Relaxed structures: Cu2ReBr6

In a sheet of Cu2ReBr6, every Re atom was replaced by Mn or W. Each began in the structure of Cu2ReBr6, and the atoms and the in-plane lattice relaxed within its symmetry.

A sheet of Cu2ReBr6, spin-polarized, relaxed in PBE (VASP):
9
Lattice="6.7694 0 0 -3.3847 5.8625 0 0 0 15.9781" pbc="T T F"
Br 1.03 2.136 6.485
Br -2.05 3.903 6.485
Br 1.02 5.687 6.485
Cu 3.385 1.954 6.749
Re 0 3.908 7.989
Cu 0 0 9.229
Br -1.02 2.13 9.493
Br 2.05 3.914 9.493
Br -1.03 5.681 9.493

A sheet of Cu2MnBr6, spin-polarized, relaxed in PBE (VASP):
9
Lattice="6.7159 0 0 -3.3579 5.8161 0 0 0 15.9451" pbc="T T F"
Br 1.026 2.131 6.482
Br -2.025 3.862 6.482
Br 0.999 5.639 6.482
Cu 3.358 1.939 6.744
Mn 0 3.877 7.973
Cu 0 0 9.201
Br -0.999 2.116 9.463
Br 2.025 3.893 9.463
Br -1.026 5.624 9.463

A sheet of Cu2WBr6, relaxed in PBE (VASP):
9
Lattice="6.7781 0 0 -3.389 5.87 0 0 0 16.0122" pbc="T T F"
Br 1.026 2.118 6.524
Br -2.068 3.922 6.524
Br 1.042 5.7 6.524
Cu 3.389 1.957 6.768
W 0 3.913 8.006
Cu 0 0 9.244
Br -1.042 2.127 9.488
Br 2.068 3.904 9.488
Br -1.026 5.709 9.488

A sheet of Cu2MnBr6, held on the lattice of Cu2ReBr6, spin-polarized, relaxed in PBE (VASP):
9
Lattice="6.7676 0 0 -3.3838 5.8609 0 0 0 15.9781" pbc="T T F"
Br 1.053 2.171 6.502
Br -2.03 3.864 6.502
Br 0.978 5.687 6.502
Cu 3.384 1.954 6.772
Mn 0 3.907 7.989
Cu 0 0 9.206
Br -0.978 2.127 9.477
Br 2.03 3.951 9.477
Br -1.053 5.644 9.477
